Tetragonal HfCuAl5 from first principles

HfCuAl5 was built from HfNiAl5 (P4/mmm) by replacing Ni by Cu.

How was it computed?
Our DFT code relaxed the cell in r2SCAN, with our DFT code's soft PAW datasets, plane waves to 500 eV, Gaussian smearing of 0.1 eV. A copy was also relaxed with PBEsol (our DFT code).

Computing times, on virtual CPUs of a shared AMD EPYC server
Method | k-points | One run
r2SCAN (our DFT code) | 9×9×6 | 23 s on 1 CPU
PBEsol (our DFT code) | 9×9×6 | 24 s on 1 CPU
r2SCAN-L (VASP) | 9×9×6 | not given
MS2 (GPAW) | 9×9×6 | not given
HSE06 (our DFT code) | 7×7×5 | 55 s on 2 CPUs
HISS (our DFT code) | 7×7×5 | 70 s on 2 CPUs
One run is the wall time to compute the 7-atom cell from scratch, at fixed geometry with those k-points, plus any analysis of its bands, orbitals and charges, which differs between methods.

The resistivity is only the part that phonons cause in a perfect, ordered crystal, by the Boltzmann equation with harmonic phonons and no thermal expansion. In tests, half of 74 compounds measured 1.1 to 2 times r2SCAN's value, or 1.2 to 2.1 times PBEsol's, in part from their defects. A quarter measured more, carbides often several times as much, and a few about a third less than was computed. Spin-orbit coupling is left out, and can matter with Hf: in tests with Ta, W, Re, Ir and Pt, leaving it out put the resistivity 4 to 36% low. The mean over directions is the inverse of the mean conductivity, and is near a polycrystal's value.

Where are the atoms?
data_HfCuAl5
_symmetry_space_group_name_H-M 'P4/mmm'
_symmetry_Int_Tables_number 123
_cell_length_a 4.093
_cell_length_b 4.093
_cell_length_c 6.85
_cell_angle_alpha 90
_cell_angle_beta 90
_cell_angle_gamma 90
loop_
_atom_site_label
_atom_site_fract_x
_atom_site_fract_y
_atom_site_fract_z
Al1 0.5 0.5 0
Al2 0 0.5 0.2962
Cu1 0 0 0.5
Hf1 0 0 0

What is known of its stability?
At 0 K, r2SCAN finds no imaginary vibration in a supercell of 126 atoms.

What does the calculation predict?
Method | Formation energy (eV/atom) | Volume per atom (Å³) | Resistivity from phonons at 300 K (mean over directions), in μΩ cm | Bulk modulus (GPa)
r2SCAN | −0.254 | 16.39 | 22.5 | n/a
PBEsol | −0.234 | 16.32 | 19.1 | 105

It has no band gap in r2SCAN, and the states at the Fermi level are mainly Al p and Hf d. It has none in HSE06 or HISS either.